Magnetic moments of Nd3Fe3Ge7 (Amm2)

The starting structure is that of La3Ni3Si7 (Amm2), with La replaced by Nd, Ni replaced by Fe, and Si replaced by Ge.

Method
VASP relaxed the atoms and the lattice in PBE, with PBE PAW potentials (Fe_pv, Ge_d, Nd_3), a 520 eV cutoff, Gaussian smearing of 0.1 eV and 6×6×6 k-points along the computed cell's own vectors. The spins are collinear and spin–orbit coupling is left out, so no moment has an orbital part. An atom's moment is the part within a sphere round it, so the atoms' moments needn't add up to the cell's. In a test, such moments on V to Ni lay typically 0.2 to 0.4 μB from measured ordered moments. In a test, a search of spin orders like the one below ended with antiparallel spins for three in four known antiferromagnets, and with parallel ones for seven in eight ferromagnets.

Computing times, on virtual CPUs of a shared Intel Xeon server
Method | k-points | Work | Runs | Total CPU time
PBE (VASP) | 6×6×6 | 1 cell of 13 atoms, relaxed | 8 | 12 h
A total includes any relaxation, mostly from another method's geometry, and further runs for band edges, spin states, other properties or references, whose cells and meshes can differ.

A machine-learned potential finds that the relaxed structure, once disturbed, distorts and gains about 26 meV per atom or more. The 4f electrons of Nd are frozen in the core, as in Nd³⁺, so no computed moment includes theirs. By Hund's rules the free ion has 3.27 μB, from spin and orbit together, and a crystal's field can lower that. The PBE formation energy is against the pure elements, each relaxed by the same method, and has no fitted corrections. In a test on known compounds, such values lay typically 0.05 eV per atom from measured enthalpies, and over 0.18 in one case of ten. It doesn't show whether the crystal is stable against other compounds.

Results
Net spin moment of the 13-atom cell, without the 4f electrons of Nd: PBE gives 0.25 μB
Formation energy: PBE gives −0.492 eV/atom
Volume: PBE gives 19.00 Å³ per atom

In PBE the state given has antiparallel spins that don't cancel, and no gap or one of under 0.1 eV. Its spins started with sizes of 3 μB on some of the Fe. The crystal was first relaxed from a start with parallel spins, and two other patterns of signs were then tried at that geometry. The lower lay 9 meV per atom of Fe below the first state, so it was relaxed in its turn and is the one given. The first had parallel spins, with a net moment of 2.35 μB for this cell. So small a difference leaves the true order open. The relaxation kept the symmetry of the atoms and their starting spins. Any distortions of under 0.02 Å were then averaged out.

Structure
The crystal is orthorhombic (Amm2). Its 13-atom cell in JSON:
{"lattice_angstrom": [[0.0, -4.3269, 0.0], [4.3448, 0.0, 0.0], [0.0, 2.1635, 13.138]], "species": ["Fe", "Fe", "Fe", "Ge", "Ge", "Ge", "Ge", "Ge", "Ge", "Ge", "Nd", "Nd", "Nd"], "fractional": [[0.1306, 0.0, 0.2613], [0.8674, 0.0, 0.7349], [0.5554, 0.5, 0.1108], [0.4024, 0.0, 0.8049], [0.5916, 0.0, 0.1832], [0.2189, 0.0, 0.4378], [0.7788, 0.0, 0.5576], [0.0921, 0.5, 0.1841], [0.9024, 0.5, 0.8049], [0.4696, 0.5, 0.9393], [0.9963, 0.0, 0.9927], [0.312, 0.5, 0.6239], [0.6824, 0.5, 0.3647]]}

Spin moments in μB, without the 4f electrons of Nd, in the same order of atoms:
PBE: 1.26 0.00 −1.08 0.01 −0.01 −0.02 −0.01 0.00 0.01 0.03 0.03 0.01 −0.03